Crystal record: Y2Pt3RhAl2 (P3m1)

Y2Pt3RhAl2 was derived from Y2Pt3NiAl2 (P3m1) by replacing Ni by Rh.

r2SCAN: meta-GGA DFT (our DFT code), gave the structure
PBEsol: plane-wave DFT (our DFT code), relaxed for itself

Computing times, on virtual CPUs of a shared AMD EPYC server
Method | k-points | One run
r2SCAN (our DFT code) | 10×10×4 | 84 s on 1 CPU
PBEsol (our DFT code) | 10×10×4 | 57 s on 1 CPU
TM (VASP) | 10×10×4 | not given
r2SCAN+rVV10 (our DFT code) | 10×10×4 | 42 s on 1 CPU
HSE06 (our DFT code) | 8×8×3 | 54 s on 4 CPUs
N12-SX (VASP) | 8×8×4 | not given
PBEsol+DMFT (w2dynamics) | 10×10×4 | not given
One run is the wall time to compute the 8-atom cell from scratch, at fixed geometry with those k-points, plus any analysis of its bands, orbitals and charges, which differs between methods. N12-SX (VASP) takes its exact exchange from every second k-point along each axis. DMFT's k-points and times are for primitive cells, which can have fewer atoms, and one run covers its bands and all the iterations of its loop.

The resistivity is only the part that phonons cause in a perfect, ordered crystal, by the Boltzmann equation with harmonic phonons and no thermal expansion. In tests, half of 74 compounds measured 1.1 to 2 times r2SCAN's value, or 1.2 to 2.1 times PBEsol's, in part from their defects. A quarter measured more, carbides often several times as much, and a few about a third less than was computed. Spin-orbit coupling is left out, and can matter with Pt: in tests with Ta, W, Re, Ir and Pt, leaving it out put the resistivity 4 to 36% low. The mean over directions is the inverse of the mean conductivity, and is near a polycrystal's value.

data_Y2Pt3RhAl2
_symmetry_space_group_name_H-M 'P3m1'
_symmetry_Int_Tables_number 156
_cell_length_a 4.288
_cell_length_b 4.288
_cell_length_c 9.26
_cell_angle_alpha 90
_cell_angle_beta 90
_cell_angle_gamma 120
loop_
_atom_site_label
_atom_site_fract_x
_atom_site_fract_y
_atom_site_fract_z
Al1 0.6667 0.3333 0.2482
Al2 0.6667 0.3333 0.7443
Rh1 0 0 0.3282
Y1 0 0 0.9971
Y2 0.3333 0.6667 0.4919
Pt1 0 0 0.6627
Pt2 0.3333 0.6667 0.1662
Pt3 0.3333 0.6667 0.8268

At 0 K, r2SCAN finds no imaginary vibration in a supercell of 256 atoms.

Method | Formation energy (eV/atom) | Volume per atom (Å³) | Resistivity from phonons at 300 K (mean over directions), in μΩ cm | Bulk modulus (GPa)
r2SCAN | −1.184 | 18.43 | 21.1 | n/a
PBEsol | −1.082 | 18.04 | 20.3 | 139

It has no band gap in r2SCAN. It has none in HSE06 or N12-SX either. Dynamical mean-field theory (PBEsol+DMFT in w2dynamics; U = 4.5 eV and J = 0.67 eV on Rh d) describes the paramagnet at 600 K. Such results depend on U and J. The paramagnet is a Fermi liquid. It has a mass enhancement of 1.0 and no large unscreened d moment.